Relaxed structures: Hf3SSe3Te2

In a sheet of Hf3SSe3Te2, every Hf atom was replaced by Zr or Sn. Each began in the structure of Hf3SSe3Te2, and the atoms and the in-plane lattice relaxed within its symmetry.

A sheet of Hf3SSe3Te2, relaxed in r2SCAN (VASP):
9
Lattice="10.1062 -0.0058 0 -0.7217 3.7563 0 0 0 16.3929" pbc="T T F"
Te 8.689 1.669 6.52
Te 5.004 2.909 6.539
Se 2.192 0.421 6.825
Hf 0.063 0.012 8.365
Hf 6.493 1.248 8.371
Hf 2.827 2.491 8.389
S 0.695 2.081 9.695
Se 7.246 3.34 9.828
Se 4.328 0.832 9.873

A sheet of Hf3SSe3Te2, relaxed in PBEsol (VASP):
9
Lattice="9.9201 0.0035 0 -0.705 3.6695 0 0 0 16.3929" pbc="T T F"
Te 8.513 1.636 6.491
Te 4.918 2.847 6.515
Se 2.155 0.414 6.783
Hf 0.066 0.013 8.36
Hf 6.372 1.224 8.389
Hf 2.776 2.436 8.386
S 0.684 2.034 9.716
Se 4.251 0.817 9.902
Se 7.126 3.272 9.862

A sheet of Hf3SSe3Te2, relaxed in optB88-vdW (CP2K):
9
Lattice="10.1035 -0.0059 0 -0.7215 3.7555 0 0 0 16.3929" pbc="T T F"
Te 8.688 1.669 6.498
Te 5.004 2.908 6.515
Se 2.191 0.421 6.796
Hf 0.063 0.012 8.37
Hf 6.49 1.247 8.376
Hf 2.825 2.49 8.387
S 0.696 2.081 9.708
Se 4.325 0.831 9.898
Se 7.246 3.339 9.858

A sheet of Zr3SSe3Te2, relaxed in r2SCAN (VASP):
9
Lattice="10.2179 -0.0045 0 -0.7292 3.7952 0 0 0 16.4287" pbc="T T F"
Te 8.779 1.687 6.518
Te 5.064 2.941 6.541
Se 2.22 0.427 6.825
Zr 0.062 0.012 8.386
Zr 6.563 1.261 8.402
Zr 2.858 2.517 8.409
S 0.702 2.103 9.719
Se 4.376 0.841 9.902
Se 7.33 3.376 9.86

A sheet of Zr3SSe3Te2, relaxed in PBEsol (VASP):
9
Lattice="9.9968 0.0057 0 -0.7097 3.6937 0 0 0 16.4287" pbc="T T F"
Te 8.568 1.646 6.487
Te 4.962 2.868 6.517
Se 2.175 0.418 6.78
Zr 0.067 0.013 8.379
Zr 6.42 1.234 8.422
Zr 2.798 2.453 8.406
S 0.688 2.047 9.742
Se 4.282 0.823 9.934
Se 7.187 3.296 9.895

A sheet of Zr3SSe3Te2, relaxed in optB88-vdW (CP2K):
9
Lattice="10.1898 -0.002 0 -0.7262 3.7799 0 0 0 16.4287" pbc="T T F"
Te 8.752 1.681 6.485
Te 5.051 2.93 6.508
Se 2.214 0.425 6.787
Zr 0.064 0.012 8.389
Zr 6.544 1.257 8.412
Zr 2.85 2.507 8.409
S 0.7 2.094 9.741
Se 4.363 0.838 9.936
Se 7.315 3.365 9.895

A sheet of Sn3SSe3Te2, relaxed in r2SCAN (VASP):
9
Lattice="10.3181 -0.0126 0 -0.7393 3.848 0 0 0 16.391" pbc="T T F"
Te 8.89 1.708 6.52
Te 5.102 2.975 6.536
Se 2.208 0.424 6.801
Sn 0.049 0.009 8.329
Sn 6.633 1.274 8.315
Sn 2.894 2.551 8.363
S 0.732 2.136 9.75
Se 4.409 0.847 9.902
Se 7.397 3.416 9.871

A sheet of Sn3SSe3Te2, relaxed in PBEsol (VASP):
9
Lattice="10.2789 0.0326 0 -0.7198 3.7463 0 0 0 16.391" pbc="T T F"
Te 8.82 1.695 6.51
Te 5.119 2.926 6.492
Se 2.159 0.415 6.745
Sn 2.903 2.5 8.302
Sn 0.065 0.013 8.374
Sn 6.626 1.273 8.365
S 0.769 2.09 9.777
Se 4.381 0.842 9.891
Se 7.394 3.363 9.93

A sheet of Sn3SSe3Te2, relaxed in optB88-vdW (CP2K):
9
Lattice="10.5295 0.0252 0 -0.7403 3.8534 0 0 0 16.391" pbc="T T F"
Te 9.039 1.737 6.471
Te 5.228 3.002 6.458
Se 2.219 0.426 6.734
Sn 2.974 2.569 8.313
Sn 0.07 0.013 8.37
Sn 6.788 1.304 8.363
S 0.779 2.147 9.799
Se 4.488 0.862 9.926
Se 7.572 3.453 9.951
